Relaxed structures: Mg2ZnO3

A uniaxial stress strained Mg2ZnO3 along [0001]. Positive strain is tensile. Indices refer to the conventional cell of the ordered crystal (P-3m1). On the cubic axes of the simpler crystal in which Mg and Zn aren't told apart, [0001] is of the type <111>. The atoms and the rest of the lattice relaxed, so that the only stress is the imposed one.

Mg2ZnO3 (P-3m1), -1% uniaxial strain along [0001], relaxed in PBE (VASP):
{"group": "P-3m1", "cell": {"a": 3.034, "c": 7.321}, "sites": [["Mg", "2d", "1/3", "2/3", 0.6656], ["O", "1b", 0, 0, 0.5], ["O", "2d", "1/3", "2/3", 0.1731], ["Zn", "1a", 0, 0, 0]]}

Mg2ZnO3 (P-3m1), +1% uniaxial strain along [0001], relaxed in PBE (VASP):
{"group": "P-3m1", "cell": {"a": 3.022, "c": 7.468}, "sites": [["Mg", "2d", "1/3", "2/3", 0.6654], ["O", "1b", 0, 0, 0.5], ["O", "2d", "1/3", "2/3", 0.1734], ["Zn", "1a", 0, 0, 0]]}

Mg2ZnO3 (P-3m1), +2% uniaxial strain along [0001], relaxed in PBE (VASP):
{"group": "P-3m1", "cell": {"a": 3.017, "c": 7.542}, "sites": [["Mg", "2d", "1/3", "2/3", 0.6653], ["O", "1b", 0, 0, 0.5], ["O", "2d", "1/3", "2/3", 0.1735], ["Zn", "1a", 0, 0, 0]]}

Mg2ZnO3 (P-3m1), +2% uniaxial strain along [0001], other dimensions held, relaxed in PBE (VASP):
{"group": "P-3m1", "cell": {"a": 3.028, "c": 7.542}, "sites": [["Mg", "2d", "1/3", "2/3", 0.6654], ["O", "1b", 0, 0, 0.5], ["O", "2d", "1/3", "2/3", 0.1734], ["Zn", "1a", 0, 0, 0]]}
